Relaxed structures: AlN

Biaxial strain was applied to AlN in the (10-10) plane. Positive strain is tensile. The atoms and the rest of the lattice relaxed, so that the only stress is the imposed one.

AlN (P63mc), -1.6% biaxial strain in the (10-10) plane, relaxed in PBEsol (VASP):
{"group": "Cmc2_1", "cell": {"a": 3.064, "b": 5.45, "c": 4.904}, "sites": [["Al", "4a", 0, 0.3342, 0.0025], ["N", "4a", 0, 0.3359, 0.6175]]}

AlN (P63mc), -0.8% biaxial strain in the (10-10) plane, relaxed in PBEsol (VASP):
{"group": "Cmc2_1", "cell": {"a": 3.089, "b": 5.421, "c": 4.944}, "sites": [["Al", "4a", 0, 0.3337, 0.0017], ["N", "4a", 0, 0.3346, 0.6183]]}

AlN (P63mc), +0.8% biaxial strain in the (10-10) plane, relaxed in PBEsol (VASP):
{"group": "Cmc2_1", "cell": {"a": 3.139, "b": 5.366, "c": 5.023}, "sites": [["Al", "4a", 0, 0.3329, 0.0004], ["N", "4a", 0, 0.3321, 0.6196]]}

AlN (P63mc), +1.6% biaxial strain in the (10-10) plane, relaxed in PBEsol (VASP):
{"group": "Cmc2_1", "cell": {"a": 3.163, "b": 5.339, "c": 5.063}, "sites": [["Al", "4a", 0, 0.3326, 0.5002], ["N", "4a", 0, 0.3308, 0.8798]]}

AlN (P63mc), +1.6% biaxial strain in the (10-10) plane, other dimensions held, relaxed in PBEsol (VASP):
{"group": "Cmc2_1", "cell": {"a": 3.163, "b": 5.393, "c": 5.063}, "sites": [["Al", "4a", 0, 0.3329, 0.4998], ["N", "4a", 0, 0.3318, 0.8802]]}
